SrPbBr3Cl (Pmm2)

SrPbBr3Cl was built from BaPbCl4 (P4/mmm) by replacing Ba by Sr, then replacing 75% of the Cl by Br in an ordered pattern.

Structure relaxed by r2SCAN in our DFT code. Also run on that structure: the hybrid HSE06 (VASP). Relaxed separately: PBEsol (VASP) and r2SCAN+rVV10 (our DFT code).

Computing times, on virtual CPUs of a shared AMD EPYC server
Method | k-points | One run
r2SCAN (our DFT code) | 6×6×4 | 56 s on 1 CPU
PBEsol (VASP) | 6×6×4 | not given
r2SCAN+rVV10 (our DFT code) | 6×6×4 | 32 s on 1 CPU
HSE06 (VASP) | 3×3×2 | not given
One run is the wall time to compute the 6-atom cell from scratch, at fixed geometry with those k-points, plus any analysis of its bands, orbitals and charges, which differs between methods.

A machine-learned potential finds that this structure, once disturbed, distorts and gains at least 30 meV per atom. Spin-orbit coupling is left out of the properties listed below, though the crystal holds Pb. The formation energy's elemental references include the Br2 molecule.

The crystal is orthorhombic (Pmm2). Its primitive cell in extended XYZ format, in Å:
6
Lattice="5.0389 0 0 0 5.2826 0 0 0 7.3431" pbc="T T T"
Br 0 2.641 1.669
Br 0 2.641 5.395
Br 2.519 0 2.043
Cl 2.519 0 5.697
Sr 0 0 7.258
Pb 2.519 2.641 3.639

Sr has 6 Br at 3.17 to 3.30 and 2 Cl at 2.96 Å; Pb has 6 Br at 3.07 to 3.20 Å.

Property | r2SCAN | HSE06 | PBEsol | r2SCAN+rVV10
Band gap (eV) | 3.15 | 3.63 | 2.59 | 3.09
Formation energy (eV/atom) | −1.908 | n/a | −1.699 | −1.978
Volume per atom (Å³) | 32.58 | n/a | 31.22 | 31.79
Harmonic-mean electron mass (m_e) | 0.453 | n/a | 0.390 | 0.416
Mean electronic permittivity | 3.88 | n/a | n/a | n/a

In r2SCAN the gap is indirect; the valence edge is mainly Br p; the conduction edge is mainly Pb p.

At 0 K, r2SCAN finds a vibration that is very soft or unstable.